Relaxed structures: YScAl2O6

In YScAl2O6, every Sc atom was replaced by In, La or Lu. Each began in the structure of YScAl2O6, and the atoms and the lattice relaxed within its symmetry.

YScAl2O6 (R-3), relaxed in mBEEF (VASP):
{"group": "R-3", "cell": {"a": 5.215, "c": 15.04}, "sites": [["Al", "6c", 0, 0, 0.313], ["O", "18f", 0.0151, 0.6287, 0.0701], ["Sc", "3b", 0, 0, 0.5], ["Y", "3a", 0, 0, 0]]}

YAl2InO6 (R-3), relaxed in PBEsol (our DFT code):
{"group": "R-3", "cell": {"a": 5.223, "c": 15.388}, "sites": [["Al", "6c", 0, 0, 0.3152], ["In", "3b", 0, 0, 0.5], ["O", "18f", 0.0172, 0.6322, 0.0682], ["Y", "3a", 0, 0, 0]]}

YAl2InO6 (R-3), relaxed in mBEEF (VASP):
{"group": "R-3", "cell": {"a": 5.225, "c": 15.398}, "sites": [["Al", "6c", 0, 0, 0.3147], ["In", "3b", 0, 0, 0.5], ["O", "18f", 0.0154, 0.3859, 0.068], ["Y", "3a", 0, 0, 0]]}

YLaAl2O6 (R-3), relaxed in r2SCAN (our DFT code):
{"group": "R-3", "cell": {"a": 5.252, "c": 17.245}, "sites": [["Al", "6c", 0, 0, 0.3204], ["La", "3b", 0, 0, 0.5], ["O", "18f", 0.0071, 0.3793, 0.061], ["Y", "3a", 0, 0, 0]]}

YLaAl2O6 (R-3), relaxed in PBEsol (our DFT code):
{"group": "R-3", "cell": {"a": 5.244, "c": 17.125}, "sites": [["Al", "6c", 0, 0, 0.3206], ["La", "3b", 0, 0, 0.5], ["O", "18f", 0.0083, 0.3788, 0.0616], ["Y", "3a", 0, 0, 0]]}

YLaAl2O6 (R-3), relaxed in mBEEF (VASP):
{"group": "R-3", "cell": {"a": 5.25, "c": 17.15}, "sites": [["Al", "6c", 0, 0, 0.3199], ["La", "3b", 0, 0, 0.5], ["O", "18f", 0.0068, 0.6274, 0.0613], ["Y", "3a", 0, 0, 0]]}

YLuAl2O6 (R-3), relaxed in PBEsol (our DFT code):
{"group": "R-3", "cell": {"a": 5.227, "c": 15.67}, "sites": [["Al", "6c", 0, 0, 0.3157], ["Lu", "3b", 0, 0, 0.5], ["O", "18f", 0.013, 0.6305, 0.0675], ["Y", "3a", 0, 0, 0]]}

YLuAl2O6 (R-3), relaxed in mBEEF (VASP):
{"group": "R-3", "cell": {"a": 5.23, "c": 15.743}, "sites": [["Al", "6c", 0, 0, 0.3151], ["Lu", "3b", 0, 0, 0.5], ["O", "18f", 0.0112, 0.3831, 0.0671], ["Y", "3a", 0, 0, 0]]}

YLuAl2O6 (R-3), held on the lattice of YScAl2O6, relaxed in r2SCAN (our DFT code):
{"group": "R-3", "cell": {"a": 5.214, "c": 14.939}, "sites": [["Al", "6c", 0, 0, 0.312], ["Lu", "3b", 0, 0, 0.5], ["O", "18f", 0.0086, 0.3793, 0.0693], ["Y", "3a", 0, 0, 0]]}

YLuAl2O6 (R-3), held on the lattice of YScAl2O6, relaxed in PBEsol (our DFT code):
{"group": "R-3", "cell": {"a": 5.207, "c": 14.899}, "sites": [["Al", "6c", 0, 0, 0.3126], ["Lu", "3b", 0, 0, 0.5], ["O", "18f", 0.0096, 0.3787, 0.0694], ["Y", "3a", 0, 0, 0]]}

YLuAl2O6 (R-3), held on the lattice of YScAl2O6, relaxed in mBEEF (VASP):
{"group": "R-3", "cell": {"a": 5.215, "c": 15.041}, "sites": [["Al", "6c", 0, 0, 0.3123], ["Lu", "3b", 0, 0, 0.5], ["O", "18f", 0.0082, 0.6286, 0.0689], ["Y", "3a", 0, 0, 0]]}
